Relaxed structures: CrNbS4

A uniaxial stress strained CrNbS4 along [001]. Positive strain is tensile. Indices refer to the conventional cell of the ordered crystal (Cmmm). On the tetragonal axes of the simpler crystal in which Cr and Nb aren't told apart, [001] is of the type <001>. The atoms and the rest of the lattice relaxed, so that the only stress is the imposed one.

CrNbS4 (Cmmm), -2% uniaxial strain along [001], spin-polarized, relaxed in PBEsol (GPAW):
{"group": "Cmmm", "cell": {"a": 8.073, "b": 8.184, "c": 3.29}, "sites": [["Cr", "2a", 0, 0, 0], ["Nb", "2c", 0, 0.5, 0.5], ["S", "4h", 0.1944, 0, 0.5], ["S", "4i", 0, 0.2866, 0]]}

CrNbS4 (Cmmm), -1% uniaxial strain along [001], spin-polarized, relaxed in PBEsol (GPAW):
{"group": "Cmmm", "cell": {"a": 8.052, "b": 8.167, "c": 3.323}, "sites": [["Cr", "2a", 0, 0, 0], ["Nb", "2c", 0, 0.5, 0.5], ["S", "4h", 0.1939, 0, 0.5], ["S", "4i", 0, 0.2875, 0]]}

CrNbS4 (Cmmm), +1% uniaxial strain along [001], spin-polarized, relaxed in PBEsol (GPAW):
{"group": "Cmmm", "cell": {"a": 8.008, "b": 8.132, "c": 3.391}, "sites": [["Cr", "2a", 0, 0, 0], ["Nb", "2c", 0, 0.5, 0.5], ["S", "4h", 0.1929, 0, 0.5], ["S", "4i", 0, 0.2892, 0]]}

CrNbS4 (Cmmm), +2% uniaxial strain along [001], spin-polarized, relaxed in PBEsol (GPAW):
{"group": "Cmmm", "cell": {"a": 7.985, "b": 8.114, "c": 3.424}, "sites": [["Cr", "2a", 0, 0, 0], ["Nb", "2c", 0, 0.5, 0.5], ["S", "4h", 0.1924, 0, 0.5], ["S", "4i", 0, 0.29, 0]]}

CrNbS4 (Cmmm), +2% uniaxial strain along [001], other dimensions held, spin-polarized, relaxed in PBEsol (GPAW):
{"group": "Cmmm", "cell": {"a": 8.03, "b": 8.15, "c": 3.424}, "sites": [["Cr", "2a", 0, 0, 0], ["Nb", "2c", 0, 0.5, 0.5], ["S", "4h", 0.1925, 0, 0.5], ["S", "4i", 0, 0.2904, 0]]}
